Computed properties of TaIrP (Pnma)

TaIrP was built from TaRuP (Pnma) by replacing Ru by Ir.

How was it computed?
We optimised the atoms and lattice with plane-wave r2SCAN in VASP, keeping the symmetry. We then ran the hybrid HSE06 (VASP) on the result. For comparison we relaxed it with the machine-learned potential PET-MAD-S 1.6.

Computing times, on virtual CPUs of a shared Intel Xeon server
Method | k-points | One run
r2SCAN (VASP) | 5×8×4 | not given
r2SCAN (GPAW) | 5×8×4 | 3.4 min on 8 CPUs
MS-PBEl (VASP) | 5×8×4 | not given
LAK (VASP) | 5×8×4 | not given
HSE06 (VASP) | 6×8×4 | not given
PET-MAD-S 1.6 | n/a | under 1 s on 1 CPU
One run is the wall time to compute the 12-atom cell from scratch, at fixed geometry with those k-points, plus any analysis of its bands, orbitals and charges, which differs between methods. HSE06 (VASP) takes its exact exchange from every second k-point along each axis.

The formation energy's elemental references include orthorhombic P. HSE06 tends to make a metal's bands too wide and its moments too large, so a GGA is often nearer to measurement. The density of states is a broadened average over interpolated bands, and can be 20% or more from the value at the Fermi level itself.

What does the calculation predict?
Property | r2SCAN | HSE06 | PET-MAD-S 1.6
Formation energy (eV/atom) | −0.690 | n/a | −0.765
Volume per atom (Å³) | 14.41 | n/a | 14.30
Bulk modulus (GPa) | n/a | n/a | 253
Density of states within 0.4 eV of E_F (states/eV per atom) | 0.62 | 0.50 | n/a

It has no band gap in r2SCAN, and the states at the Fermi level are mainly Ta d and Ir d. It has none in HSE06 either.

What is known of its stability?
At 0 K, PET-MAD-S 1.6 finds no imaginary vibration in a supercell of 48 atoms.

Where are the atoms?
The crystal is orthorhombic (Pnma). Its primitive cell in extended XYZ format, in Å:
12
Lattice="6.0653 0 0 0 3.9524 0 0 0 7.2124" pbc="T T T"
P 4.555 0.988 2.743
P 1.51 2.964 4.469
P 4.542 2.964 6.349
P 1.523 0.988 0.863
Ir 3.853 0.988 0.551
Ir 2.212 2.964 6.661
Ir 5.245 2.964 4.157
Ir 0.82 0.988 3.055
Ta 3.214 0.988 4.819
Ta 2.851 2.964 2.393
Ta 5.884 2.964 1.213
Ta 0.182 0.988 5.999